Crystal record: HfAlS (P4/nmm)

HfAlS was derived from HfGaS (P4/nmm) by replacing Ga by Al.

Our DFT code relaxed the cell in r2SCAN, with our DFT code's soft PAW datasets, plane waves to 500 eV, Gaussian smearing of 0.1 eV. A copy was also relaxed with PBEsol (our DFT code).

Computing times, on virtual CPUs of a shared AMD EPYC server
Method | k-points | One run
r2SCAN (our DFT code) | 10×10×5 | 42 s on 1 CPU
PBEsol (our DFT code) | 10×10×5 | 23 s on 1 CPU
r2SCAN-L (VASP) | 10×10×5 | not given
r2SCAN+rVV10 (VASP) | 10×10×5 | not given
HSE06 (our DFT code) | 8×8×4 | 43 s on 4 CPUs
HSEsol+SOC (our DFT code) | 8×8×4 | 1.9 min on 12 CPUs
One run is the wall time to compute the 6-atom cell from scratch, at fixed geometry with those k-points, plus any analysis of its bands, orbitals and charges, which differs between methods.

The formation energy's elemental references include the S8 molecule. The plasma energy is the unscreened one, from the bands' slopes on the Fermi surface, which was sampled on a fine grid of its own, and not on the k-mesh. It is not the plasmon's energy, which is shifted by transitions between bands. Among metals that have been measured, Drude fits to optical data mostly come within 10% of such values for simple and noble metals. They are up to about 40% lower for transition metals and their compounds, and lower still for strongly correlated ones. The mean over directions is a root mean square, and can be far from the value in any one direction: here the values in the basal plane and along c differ by a factor of up to 4.1. Spin-orbit coupling can matter with Hf: in tests on metals with 5d elements, it lowered the plasma energy by 5% typically and 17% at most. The product ρλ of resistivity and mean free path follows from the Fermi surface alone, which was sampled on a fine grid of its own, and not on the k-mesh. It assumes one mean free path λ for all electrons, and gives neither ρ nor λ by itself. The smaller it is, the less resistivity a thin film's or wire's surfaces add. As a guide to real films it is rough: among metals that have been measured, fits to resistivity against thickness match it for some, and are larger for most, at times tenfold. The mean over directions is a harmonic one, and can be far from the value in any one direction: here the values in the basal plane and along c differ by a factor of up to 6.7. Spin-orbit coupling can matter with Hf: in tests on W and Pt, it raised ρλ by 10 to 25%.

The crystal is tetragonal (P4/nmm). Its primitive cell in JSON:
{"lattice_angstrom": [[3.5804, 0.0, 0.0], [0.0, 3.5804, 0.0], [0.0, 0.0, 8.3469]], "species": ["S", "S", "Al", "Al", "Hf", "Hf"], "fractional": [[0.5, 0.0, 0.6167], [0.0, 0.5, 0.3833], [0.0, 0.0, 0.0], [0.5, 0.5, 0.0], [0.5, 0.0, 0.2865], [0.0, 0.5, 0.7135]]}

At 0 K, PBEsol finds an imaginary vibration in a supercell of 192 atoms, which may only come from too few k-points, though PBEsol in the program VASP finds no imaginary vibration at the zone centre.

Method | Formation energy (eV/atom) | Volume per atom (Å³) | Drude plasma energy (mean over directions), in eV | Resistivity times mean free path, ρλ (mean over directions), in 10⁻¹⁶ Ω m²
r2SCAN | −1.024 | 17.83 | 4.49 | 19.7
PBEsol | −0.962 | 17.41 | 4.42 | 18.2

It has no band gap in r2SCAN. It has none in HSE06 or HSEsol+SOC either.